Computed properties of Mo3In (Pm-3n)

This crystal was derived from Mo3Sn (Pm-3n) by replacing Sn by In.

The geometry is from r2SCAN (VASP, 450 eV cutoff) under symmetry constraints. Values from PBEsol (VASP) follow a separate relaxation.

Computing times, on virtual CPUs of a shared Intel Xeon server
Method | k-points | One run
r2SCAN (VASP) | 8×8×8 | not given
PBEsol (VASP) | 8×8×8 | not given
PBEsol+DMFT (w2dynamics) | 10×10×10 | 10 min on 8 CPUs
One run is the wall time to compute the 8-atom cell from scratch, at fixed geometry with those k-points, plus any analysis of its bands, orbitals and charges, which differs between methods. DMFT's k-points and times are for primitive cells, which can have fewer atoms, and one run covers its bands and all the iterations of its loop.

The thermal expansion is from quasi-harmonic theory to first order, for the perfect crystal. Against 74 measured crystals, r2SCAN's mean coefficient was typically 10% off, and one time in ten 30% or more. PBEsol's was no worse, at 9% and 21%. The phonons were computed in supercells, with k-meshes of their own and a smearing of 0.3 eV. The learned potential's expansion is only a rough guide: typically 10% off PBEsol's, and at times a third or more. A metal's electrons add a small part, which the learned potential leaves out. The heat capacity is that of harmonic phonons and any free electrons at the static lattice, with the work of expansion. Against 65 measured crystals, the heat capacity in r2SCAN or PBEsol was typically 1.5% off, and one time in ten 5% or more.

Method | Formation energy (eV/atom) | Volume per atom (Å³) | Mean linear thermal expansion coefficient at 300 K (10⁻⁶/K) | Heat capacity at constant pressure at 300 K (J/(K·mol of atoms))
r2SCAN | 0.140 | 16.55 | 6.82 | 24.0
PBEsol | 0.138 | 16.21 | 6.70 | 23.9

It has no band gap in r2SCAN, and the states at the Fermi level are mainly Mo d. Dynamical mean-field theory (PBEsol+DMFT in w2dynamics; U = 3.2 eV and J = 0.53 eV on Mo d) describes the paramagnet at 600 K. Such results depend on U and J. The paramagnet is a Fermi liquid. It has a mass enhancement of 1.1 and no large unscreened d moment.

At 0 K, r2SCAN finds no imaginary vibration at the zone centre. In r2SCAN it is unstable against its elements.

data_Mo3In
_symmetry_space_group_name_H-M 'Pm-3n'
_symmetry_Int_Tables_number 223
_cell_length_a 5.097
_cell_length_b 5.097
_cell_length_c 5.097
_cell_angle_alpha 90
_cell_angle_beta 90
_cell_angle_gamma 90
loop_
_atom_site_label
_atom_site_fract_x
_atom_site_fract_y
_atom_site_fract_z
Mo1 0 0.5 0.25
In1 0 0 0